Relaxed structures: Al3As2Sb

Biaxial strain was applied to Al3As2Sb in the (001) plane. Positive strain is tensile. Indices refer to the conventional cell of the ordered crystal (I-4m2). The atoms and the rest of the lattice relaxed, so that the only stress is the imposed one.

Al3As2Sb (I-4m2), relaxed in PBE (our DFT code):
{"group": "I-4m2", "cell": {"a": 4.172, "c": 17.649}, "sites": [["Al", "2a", 0, 0, 0], ["Al", "4e", 0, 0, 0.342], ["As", "4f", 0, 0.5, 0.5788], ["Sb", "2c", 0, 0.5, 0.25]]}

Al3As2Sb (I-4m2), -2% biaxial strain in the (001) plane, relaxed in PBE (our DFT code):
{"group": "I-4m2", "cell": {"a": 4.088, "c": 17.979}, "sites": [["Al", "2a", 0, 0, 0], ["Al", "4e", 0, 0, 0.3419], ["As", "4f", 0, 0.5, 0.579], ["Sb", "2c", 0, 0.5, 0.25]]}

Al3As2Sb (I-4m2), -2% biaxial strain in the (001) plane, relaxed in r2SCAN (our DFT code):
{"group": "I-4m2", "cell": {"a": 4.053, "c": 17.838}, "sites": [["Al", "2a", 0, 0, 0], ["Al", "4e", 0, 0, 0.342], ["As", "4f", 0, 0.5, 0.5789], ["Sb", "2c", 0, 0.5, 0.25]]}

Al3As2Sb (I-4m2), -2% biaxial strain in the (001) plane, relaxed in LDA (CP2K):
{"group": "I-4m2", "cell": {"a": 4.017, "c": 17.65}, "sites": [["Al", "2a", 0, 0, 0], ["Al", "4e", 0, 0, 0.3416], ["As", "4f", 0, 0.5, 0.5791], ["Sb", "2c", 0, 0.5, 0.25]]}

Al3As2Sb (I-4m2), -1% biaxial strain in the (001) plane, relaxed in PBE (our DFT code):
{"group": "I-4m2", "cell": {"a": 4.13, "c": 17.815}, "sites": [["Al", "2a", 0, 0, 0], ["Al", "4e", 0, 0, 0.342], ["As", "4f", 0, 0.5, 0.5789], ["Sb", "2c", 0, 0.5, 0.25]]}

Al3As2Sb (I-4m2), -1% biaxial strain in the (001) plane, relaxed in r2SCAN (our DFT code):
{"group": "I-4m2", "cell": {"a": 4.094, "c": 17.675}, "sites": [["Al", "2a", 0, 0, 0], ["Al", "4e", 0, 0, 0.3421], ["As", "4f", 0, 0.5, 0.5788], ["Sb", "2c", 0, 0.5, 0.25]]}

Al3As2Sb (I-4m2), -1% biaxial strain in the (001) plane, relaxed in LDA (CP2K):
{"group": "I-4m2", "cell": {"a": 4.058, "c": 17.485}, "sites": [["Al", "2a", 0, 0, 0], ["Al", "4e", 0, 0, 0.3417], ["As", "4f", 0, 0.5, 0.579], ["Sb", "2c", 0, 0.5, 0.25]]}

Al3As2Sb (I-4m2), +1% biaxial strain in the (001) plane, relaxed in PBE (our DFT code):
{"group": "I-4m2", "cell": {"a": 4.214, "c": 17.478}, "sites": [["Al", "2a", 0, 0, 0], ["Al", "4e", 0, 0, 0.3421], ["As", "4f", 0, 0.5, 0.5787], ["Sb", "2c", 0, 0.5, 0.25]]}

Al3As2Sb (I-4m2), +1% biaxial strain in the (001) plane, relaxed in r2SCAN (our DFT code):
{"group": "I-4m2", "cell": {"a": 4.177, "c": 17.338}, "sites": [["Al", "2a", 0, 0, 0], ["Al", "4e", 0, 0, 0.3423], ["As", "4f", 0, 0.5, 0.5786], ["Sb", "2c", 0, 0.5, 0.25]]}

Al3As2Sb (I-4m2), +1% biaxial strain in the (001) plane, relaxed in LDA (CP2K):
{"group": "I-4m2", "cell": {"a": 4.14, "c": 17.144}, "sites": [["Al", "2a", 0, 0, 0], ["Al", "4e", 0, 0, 0.3419], ["As", "4f", 0, 0.5, 0.5788], ["Sb", "2c", 0, 0.5, 0.25]]}

Al3As2Sb (I-4m2), +2% biaxial strain in the (001) plane, relaxed in PBE (our DFT code):
{"group": "I-4m2", "cell": {"a": 4.255, "c": 17.305}, "sites": [["Al", "2a", 0, 0, 0], ["Al", "4e", 0, 0, 0.3422], ["As", "4f", 0, 0.5, 0.5786], ["Sb", "2c", 0, 0.5, 0.25]]}

Al3As2Sb (I-4m2), +2% biaxial strain in the (001) plane, relaxed in r2SCAN (our DFT code):
{"group": "I-4m2", "cell": {"a": 4.218, "c": 17.165}, "sites": [["Al", "2a", 0, 0, 0], ["Al", "4e", 0, 0, 0.3424], ["As", "4f", 0, 0.5, 0.5785], ["Sb", "2c", 0, 0.5, 0.25]]}

Al3As2Sb (I-4m2), +2% biaxial strain in the (001) plane, relaxed in LDA (CP2K):
{"group": "I-4m2", "cell": {"a": 4.181, "c": 16.967}, "sites": [["Al", "2a", 0, 0, 0], ["Al", "4e", 0, 0, 0.342], ["As", "4f", 0, 0.5, 0.5786], ["Sb", "2c", 0, 0.5, 0.25]]}

Al3As2Sb (I-4m2), +2% biaxial strain in the (001) plane, other dimensions held, relaxed in PBE (our DFT code):
{"group": "I-4m2", "cell": {"a": 4.255, "c": 17.648}, "sites": [["Al", "2a", 0, 0, 0], ["Al", "4e", 0, 0, 0.342], ["As", "4f", 0, 0.5, 0.5788], ["Sb", "2c", 0, 0.5, 0.25]]}

Al3As2Sb (I-4m2), +2% biaxial strain in the (001) plane, other dimensions held, relaxed in r2SCAN (our DFT code):
{"group": "I-4m2", "cell": {"a": 4.218, "c": 17.509}, "sites": [["Al", "2a", 0, 0, 0], ["Al", "4e", 0, 0, 0.3421], ["As", "4f", 0, 0.5, 0.5787], ["Sb", "2c", 0, 0.5, 0.25]]}

Al3As2Sb (I-4m2), +2% biaxial strain in the (001) plane, other dimensions held, relaxed in LDA (CP2K):
{"group": "I-4m2", "cell": {"a": 4.181, "c": 17.317}, "sites": [["Al", "2a", 0, 0, 0], ["Al", "4e", 0, 0, 0.3417], ["As", "4f", 0, 0.5, 0.5789], ["Sb", "2c", 0, 0.5, 0.25]]}
